Trigonal SrPtBr6 from first principles

This crystal was modelled from SrNiF6 (R-3) by replacing F by Br, then replacing Ni by Pt.

How was it computed?
Structure relaxed by HSE06 in the program VASP. Relaxed separately: r2SCAN (VASP) and the machine-learned potential PET-OMat-S.

Computing times, on virtual CPUs of a shared AMD EPYC server
Method | k-points | One run
HSE06 (VASP) | 2×2×2 | 8.2 min on 2 CPUs
r2SCAN (VASP) | 5×5×5 | 3 min on 6 CPUs
TPSS (VASP) | 5×5×5 | 12 min on 2 CPUs
MS0 (VASP) | 5×5×5 | 3.4 min on 16 CPUs
PBE0-1/3 (VASP) | 3×3×3 | 4.3 min on 12 CPUs
PET-OMat-S | n/a | under 1 s on 1 CPU
One run is the wall time to compute the 8-atom cell from scratch, at fixed geometry with those k-points, plus any analysis of its bands, orbitals and charges, which differs between methods. Semilocal runs correct the energies, forces and stresses of HSE06 (VASP) for a coarse k-mesh, and a single run's time leaves them out.

Spin-orbit coupling is left out of the properties listed below, though the crystal holds Pt. The formation energy's elemental references include the Br2 molecule. The HSE06 k-mesh is coarse, which can put its gap about 0.1 eV off.

What does the calculation predict?
Property | HSE06 | r2SCAN | PET-OMat-S
Band gap (eV) | 2.52 | 1.55 | n/a
Formation energy (eV/atom) | −1.094 | −1.207 | −1.070
Volume per atom (Å³) | 31.49 | 31.02 | 32.17
Bulk modulus (GPa) | 20 | 24 | 18
Harmonic-mean electron mass (m_e) | n/a | 1.890 | n/a
Harmonic-mean hole mass (m_e) | n/a | 1.95 | n/a

In HSE06 the gap is indirect; the valence edge is mainly Br p; the conduction edge is mainly Pt d and Br p. PBE0-1/3 typically makes a semiconductor's gap 1.1 eV too wide. The hybrid PBE0-1/3 in the program VASP disagrees on the band gap, giving 3.83 eV.

What is known of its stability?
At 0 K, PBEsol in the program VASP finds no imaginary vibration at the zone centre.

Where are the atoms?
The crystal is trigonal (R-3). Its primitive cell in POSCAR format:
SrPtBr6
1.0
3.3999 1.9629 6.2915
-3.3999 1.9629 6.2915
0 -3.9259 6.2915
Br Pt Sr
6 1 1
Direct
0.3017 0.5306 0.8928
0.6983 0.4694 0.1072
0.5306 0.8928 0.3017
0.4694 0.1072 0.6983
0.8928 0.3017 0.5306
0.1072 0.6983 0.4694
0.5 0.5 0.5
0 0 0

Sr has 6 Br at 3.14 Å; Pt has 6 Br at 2.47 Å.